Relaxed structures: ScNi2P2

In ScNi2P2, one Sc atom in 6 was replaced by Zr, Nb or Ta. All runs used one cell of 30 atoms, in which the atoms and the lattice relaxed.

ScNi2P2 (P-3m1), relaxed in r2SCAN+SOC:
{"group": "P-3m1", "cell": {"a": 3.705, "c": 6.03}, "sites": [["Ni", "2d", "1/3", "2/3", 0.3647], ["P", "2d", "1/3", "2/3", 0.7321], ["Sc", "1a", 0, 0, 0]]}

ScNi2P2 (P-3m1), relaxed in HSE06:
{"group": "P-3m1", "cell": {"a": 3.719, "c": 5.935}, "sites": [["Ni", "2d", "1/3", "2/3", 0.3625], ["P", "2d", "1/3", "2/3", 0.7308], ["Sc", "1a", 0, 0, 0]]}

Zr substituting for Sc in ScNi2P2 (P-3m1), 1 in 6, relaxed in r2SCAN:
{"group": "P-31m", "cell": {"a": 6.403, "c": 12.096}, "sites": [["Ni", "6k", 0, 0.3334, 0.1829], ["Ni", "6k", 0, 0.3345, 0.6834], ["P", "6k", 0, 0.3322, 0.3663], ["P", "6k", 0, 0.3327, 0.8669], ["Sc", "1b", 0, 0, 0.5], ["Sc", "2c", "1/3", "2/3", 0], ["Sc", "2d", "1/3", "2/3", 0.5], ["Zr", "1a", 0, 0, 0]]}

Zr substituting for Sc in ScNi2P2 (P-3m1), 1 in 6, relaxed in PBEsol:
{"group": "P-31m", "cell": {"a": 6.371, "c": 11.962}, "sites": [["Ni", "6k", 0, 0.3333, 0.1823], ["Ni", "6k", 0, 0.3345, 0.6826], ["P", "6k", 0, 0.3322, 0.3672], ["P", "6k", 0, 0.3331, 0.8675], ["Sc", "1b", 0, 0, 0.5], ["Sc", "2c", "1/3", "2/3", 0], ["Sc", "2d", "1/3", "2/3", 0.5], ["Zr", "1a", 0, 0, 0]]}

Zr substituting for Sc in ScNi2P2 (P-3m1), 1 in 6, relaxed in r2SCAN+SOC:
{"group": "P-31m", "cell": {"a": 6.403, "c": 12.098}, "sites": [["Ni", "6k", 0, 0.3334, 0.1829], ["Ni", "6k", 0, 0.3345, 0.6834], ["P", "6k", 0, 0.3322, 0.3662], ["P", "6k", 0, 0.3327, 0.8669], ["Sc", "1b", 0, 0, 0.5], ["Sc", "2c", "1/3", "2/3", 0], ["Sc", "2d", "1/3", "2/3", 0.5], ["Zr", "1a", 0, 0, 0]]}

Zr substituting for Sc in ScNi2P2 (P-3m1), 1 in 6, relaxed in HSE06:
{"group": "P-31m", "cell": {"a": 6.4, "c": 11.992}, "sites": [["Ni", "6k", 0, 0.3335, 0.1834], ["Ni", "6k", 0, 0.3351, 0.6842], ["P", "6k", 0, 0.3316, 0.3666], ["P", "6k", 0, 0.3318, 0.8667], ["Sc", "1b", 0, 0, 0.5], ["Sc", "2c", "1/3", "2/3", 0], ["Sc", "2d", "1/3", "2/3", 0.5], ["Zr", "1a", 0, 0, 0]]}

Nb substituting for Sc in ScNi2P2 (P-3m1), 1 in 6, relaxed in r2SCAN:
{"group": "P-31m", "cell": {"a": 6.385, "c": 12.025}, "sites": [["Nb", "1a", 0, 0, 0], ["Ni", "6k", 0, 0.3345, 0.6847], ["Ni", "6k", 0, 0.3352, 0.1802], ["P", "6k", 0, 0.327, 0.8693], ["P", "6k", 0, 0.332, 0.3651], ["Sc", "1b", 0, 0, 0.5], ["Sc", "2c", "1/3", "2/3", 0], ["Sc", "2d", "1/3", "2/3", 0.5]]}

Nb substituting for Sc in ScNi2P2 (P-3m1), 1 in 6, relaxed in PBEsol:
{"group": "P-31m", "cell": {"a": 6.355, "c": 11.893}, "sites": [["Nb", "1a", 0, 0, 0], ["Ni", "6k", 0, 0.3345, 0.6838], ["Ni", "6k", 0, 0.3355, 0.1796], ["P", "6k", 0, 0.3273, 0.8699], ["P", "6k", 0, 0.332, 0.3661], ["Sc", "1b", 0, 0, 0.5], ["Sc", "2c", "1/3", "2/3", 0], ["Sc", "2d", "1/3", "2/3", 0.5]]}

Nb substituting for Sc in ScNi2P2 (P-3m1), 1 in 6, relaxed in r2SCAN+SOC:
{"group": "P-31m", "cell": {"a": 6.385, "c": 12.028}, "sites": [["Nb", "1a", 0, 0, 0], ["Ni", "6k", 0, 0.3346, 0.6847], ["Ni", "6k", 0, 0.3352, 0.1802], ["P", "6k", 0, 0.3269, 0.8694], ["P", "6k", 0, 0.3319, 0.3651], ["Sc", "1b", 0, 0, 0.5], ["Sc", "2c", "1/3", "2/3", 0], ["Sc", "2d", "1/3", "2/3", 0.5]]}

Nb substituting for Sc in ScNi2P2 (P-3m1), 1 in 6, relaxed in HSE06:
{"group": "P-31m", "cell": {"a": 6.445, "c": 11.742}, "sites": [["Nb", "1a", 0, 0, 0], ["Ni", "6k", 0, 0.3358, 0.1724], ["Ni", "6k", 0, 0.3376, 0.6788], ["P", "6k", 0, 0.3246, 0.867], ["P", "6k", 0, 0.3293, 0.3613], ["Sc", "1b", 0, 0, 0.5], ["Sc", "2c", "1/3", "2/3", 0], ["Sc", "2d", "1/3", "2/3", 0.5]]}

Ta substituting for Sc in ScNi2P2 (P-3m1), 1 in 6, relaxed in r2SCAN:
{"group": "P-31m", "cell": {"a": 6.389, "c": 11.993}, "sites": [["Ni", "6k", 0, 0.3345, 0.6848], ["Ni", "6k", 0, 0.3358, 0.179], ["P", "6k", 0, 0.3258, 0.8701], ["P", "6k", 0, 0.3318, 0.3646], ["Sc", "1b", 0, 0, 0.5], ["Sc", "2c", "1/3", "2/3", 0], ["Sc", "2d", "1/3", "2/3", 0.5], ["Ta", "1a", 0, 0, 0]]}

Ta substituting for Sc in ScNi2P2 (P-3m1), 1 in 6, relaxed in PBEsol:
{"group": "P-31m", "cell": {"a": 6.359, "c": 11.868}, "sites": [["Ni", "6k", 0, 0.3344, 0.6838], ["Ni", "6k", 0, 0.3359, 0.1787], ["P", "6k", 0, 0.3266, 0.8704], ["P", "6k", 0, 0.3319, 0.3657], ["Sc", "1b", 0, 0, 0.5], ["Sc", "2c", "1/3", "2/3", 0], ["Sc", "2d", "1/3", "2/3", 0.5], ["Ta", "1a", 0, 0, 0]]}

Ta substituting for Sc in ScNi2P2 (P-3m1), 1 in 6, relaxed in r2SCAN+SOC:
{"group": "P-31m", "cell": {"a": 6.389, "c": 11.996}, "sites": [["Ni", "6k", 0, 0.3345, 0.6848], ["Ni", "6k", 0, 0.3358, 0.1791], ["P", "6k", 0, 0.3258, 0.8701], ["P", "6k", 0, 0.3319, 0.3646], ["Sc", "1b", 0, 0, 0.5], ["Sc", "2c", "1/3", "2/3", 0], ["Sc", "2d", "1/3", "2/3", 0.5], ["Ta", "1a", 0, 0, 0]]}

Ta substituting for Sc in ScNi2P2 (P-3m1), 1 in 6, relaxed in HSE06:
{"group": "P-31m", "cell": {"a": 6.463, "c": 11.681}, "sites": [["Ni", "6k", 0, 0.3348, 0.1701], ["Ni", "6k", 0, 0.337, 0.6776], ["P", "6k", 0, 0.3253, 0.8673], ["P", "6k", 0, 0.3298, 0.3604], ["Sc", "1b", 0, 0, 0.5], ["Sc", "2c", "1/3", "2/3", 0], ["Sc", "2d", "1/3", "2/3", 0.5], ["Ta", "1a", 0, 0, 0]]}
